Relaxed structures: Pt3Te4

The amount of Rh in Pt3Te4 was varied, by putting it in place of one Pt atom (next to 3 Pt and 3 Te) in cells of 28 and 14 atoms. In each cell the atoms and the lattice relaxed.

Rh substituting for Pt (next to 3 Pt and 3 Te) in Pt3Te4 (R-3m), 8.33% Rh, relaxed in r2SCAN:
{"group": "R3m", "cell": {"a": 8.016, "c": 36.822}, "sites": [["Pt", "3a", 0, 0, 0.0001], ["Pt", "3a", 0, 0, 0.8528], ["Pt", "9b", 0.0005, 0.5002, 0.1465], ["Pt", "9b", 0.1668, 0.3335, 0.3334], ["Pt", "9b", 0.168, 0.3359, 0.1867], ["Rh", "3a", 0, 0, 0.1468], ["Te", "3a", 0, 0, 0.2958], ["Te", "3a", 0, 0, 0.4468], ["Te", "3a", 0, 0, 0.5536], ["Te", "3a", 0, 0, 0.7043], ["Te", "9b", 0.0002, 0.5001, 0.7043], ["Te", "9b", 0.1667, 0.3334, 0.6292], ["Te", "9b", 0.1673, 0.3346, 0.8855], ["Te", "9b", 0.1705, 0.3409, 0.7811]]}

Rh substituting for Pt (next to 3 Pt and 3 Te) in Pt3Te4 (R-3m), 8.33% Rh, relaxed in PBEsol:
{"group": "R3m", "cell": {"a": 7.986, "c": 35.144}, "sites": [["Pt", "3a", 0, 0, 0], ["Pt", "3a", 0, 0, 0.1468], ["Pt", "9b", 0.0003, 0.5002, 0], ["Pt", "9b", 0.0025, 0.5012, 0.1464], ["Pt", "9b", 0.1668, 0.3336, 0.1873], ["Rh", "3a", 0, 0, 0.8529], ["Te", "3a", 0, 0, 0.2942], ["Te", "3a", 0, 0, 0.4445], ["Te", "3a", 0, 0, 0.5551], ["Te", "3a", 0, 0, 0.7056], ["Te", "9b", 0, 0.5, 0.7056], ["Te", "9b", 0.0013, 0.5006, 0.4459], ["Te", "9b", 0.0086, 0.5043, 0.554], ["Te", "9b", 0.1668, 0.3336, 0.6278]]}

Rh substituting for Pt (next to 3 Pt and 3 Te) in Pt3Te4 (R-3m), 16.7% Rh, relaxed in r2SCAN (doubtful):
14
Lattice="2.0018 3.4672 0 -2.0018 3.4672 0 -2.0018 -1.1557 24.6083" pbc="T T T"
Pt -2.002 3.467 0.035
Te 0 4.623 1.427
Te 0 2.311 4.265
Rh -2.002 3.467 5.395
Pt 0 4.623 6.872
Te 0 2.311 8.036
Te -2.002 3.467 10.889
Pt 0 4.623 12.277
Te 0 2.311 13.659
Te -2.002 3.467 16.501
Pt -2.002 1.156 17.721
Pt 0 2.311 19.196
Te -2.002 3.467 20.417
Te -2.002 1.156 23.263

Rh substituting for Pt (next to 3 Pt and 3 Te) in Pt3Te4 (R-3m), 16.7% Rh, relaxed in PBEsol:
14
Lattice="1.9942 3.4541 0 -1.9942 3.4541 0 -1.9942 -1.1514 23.4503" pbc="T T T"
Pt -1.994 3.454 0.024
Te 0 4.605 1.403
Te 0 2.303 4.02
Rh -1.994 3.454 5.157
Pt 0 4.605 6.554
Te 0 2.303 7.735
Te -1.994 3.454 10.321
Pt 0 4.605 11.696
Te 0 2.303 13.064
Te -1.994 3.454 15.651
Pt -1.994 1.151 16.867
Pt 0 2.303 18.305
Te -1.994 3.454 19.522
Te -1.994 1.151 22.109
